Crystal record: TiWAs2 (P-3m1)

TiWAs2 was built from CrWAs2 (P-3m1; itself made from CrAs by substitution) by replacing Cr by Ti.

How was it computed?
We optimised the atoms and lattice with plane-wave PBEsol, keeping the symmetry. For comparison we relaxed it with the machine-learned potential PET-OMat-S and r2SCAN.

Computing times, on virtual CPUs of a shared Intel Xeon (Granite Rapids) server
Method | k-points | One run
PBEsol | 12×12×5 | 29 s on 1 CPU
r2SCAN | 12×12×5 | 16 s on 1 CPU
PET-OMat-S | n/a | under 1 s on 1 CPU
One run is the wall time to compute the 4-atom cell from scratch, at fixed geometry with those k-points, plus any analysis of its bands, orbitals and charges, which differs between methods.

A machine-learned potential finds that this structure, once disturbed, distorts and gains at least 70 meV per atom. The density of states is a broadened average over interpolated bands, and can be 20% or more from the value at the Fermi level itself. The Fermi velocity is from interpolated bands, which at times puts it 10 to 20% too low.

Where are the atoms?
The crystal is trigonal (P-3m1). Its primitive cell in fractional coordinates:
a, b, c = 3.282, 3.282, 6.846 Å; α, β, γ = 90°, 90°, 120°
Ti 0 0 0
As 0.3333 0.6667 0.2498
As 0.6667 0.3333 0.7502
W 0 0 0.5

What does the calculation predict?
Property | PBEsol | PET-OMat-S | r2SCAN
Formation energy (eV/atom) | −0.470 | −0.359 | −0.455
Volume per atom (Å³) | 15.96 | 16.63 | 16.39
Bulk modulus (GPa) | 169 | 145 | n/a
Density of states at E_F (states/eV per atom) | 0.41 | n/a | 0.42
Shear modulus (GPa) | 109 | 87 | n/a
Debye temperature from elasticity (K) | 434 | 391 | n/a
Highest phonon at Γ (cm⁻¹) | 291 | 266 | n/a
Mean Fermi velocity (10⁵ m/s) | 3.1 | n/a | 3.2

It has no band gap in PBEsol, and the states at the Fermi level are mainly Ti d and W d.

What is known of its stability?
At 0 K, PBEsol finds no imaginary vibration at the zone centre, though PET-OMat-S finds it unstable, with imaginary vibration in a supercell of 16 atoms (down to 83i cm⁻¹).